Crystal record: Mg3Mn3Se4Te2 (P3m1)

This crystal was built from Mg3Zn3Se4Te2 (P3m1; itself made from ZnSe by substitution) by replacing Zn by Mn.

How was it computed?
The geometry is from r2SCAN (our DFT code, 500 eV cutoff) under symmetry constraints. Single-point runs followed with the hybrid HSE06 (VASP).

Computing times, on virtual CPUs of a shared AMD EPYC server
Method | k-points | One run
r2SCAN (our DFT code) | 9×9×2 | 2.6 min on 2 CPUs
r2SCAN+rVV10 (our DFT code) | 9×9×2 | 2 min on 2 CPUs
mTASK (VASP) | 9×9×2 | not given
HSE12 (VASP) | 5×5×1 | not given
HSE06 (VASP) | 5×5×1 | not given
PBEsol+DMFT (w2dynamics) | 10×10×2 | not given
One run is the wall time to compute the 12-atom cell from scratch, at fixed geometry with those k-points, plus any analysis of its bands, orbitals and charges, which differs between methods. DMFT's k-points and times are for primitive cells, which can have fewer atoms, and one run covers its bands and all the iterations of its loop.

Spin-orbit coupling is left out of the properties listed below, though the crystal holds Te. The formation energy's elemental references include antiferromagnetic fcc Mn. Bulk Mg3Mn3Se4Te2 was computed with parallel spins. At its relaxed geometry under PBEsol, the lower of two antiparallel starts ends about 180 meV per magnetic atom lower, so the moment, gap and stability given are not the ground state's.

What does the calculation predict?
Band gap (eV): r2SCAN gives 0.81, HSE06 gives 1.44
Formation energy (eV/atom): r2SCAN gives −1.049
Spin moment per atom (μB): r2SCAN gives 1.25, HSE06 gives 1.25
Volume per atom (Å³): r2SCAN gives 28.18

In r2SCAN the valence edge is mainly Te p; the conduction edge is mainly Mn d and Mn p. PBEsol+SOC in the program VASP disagrees on the band gap, giving 0.00 eV. PBEsol in our DFT code disagrees on the band gap, giving 0.00 eV. Dynamical mean-field theory (PBEsol+DMFT in w2dynamics; U = 6 eV and J = 0.76 eV on Mn d; a static U of 3 eV on Se p and 2 eV on Te p) describes the paramagnet at 600 K. Such results depend on U and J, and a gap is typically 0.6 eV off. The paramagnet is an insulator, whose gap is set by a wide band with few states. It has a gap of about 1.6 eV and unscreened d moments of up to 4.8 μB.

What is known of its stability?
At 0 K, r2SCAN finds no imaginary vibration at the zone centre.

Where are the atoms?
The crystal is trigonal, P3m1 (No. 156), with a = 4.300 Å, c = 21.115 Å. Its sites are Mg 1b (1/3, 2/3, 0.1711), 1a (0, 0, 0.5120), 1b (1/3, 2/3, 0.6717); Mn 1a (0, 0, 0.9868), 1c (2/3, 1/3, 0.3279), 1c (2/3, 1/3, 0.8300); Se 1c (2/3, 1/3, 0.2079), 1b (1/3, 2/3, 0.5496), 1c (2/3, 1/3, 0.7092), 1a (0, 0, 0.8660); Te 1b (1/3, 2/3, 0.0384), 1a (0, 0, 0.3794).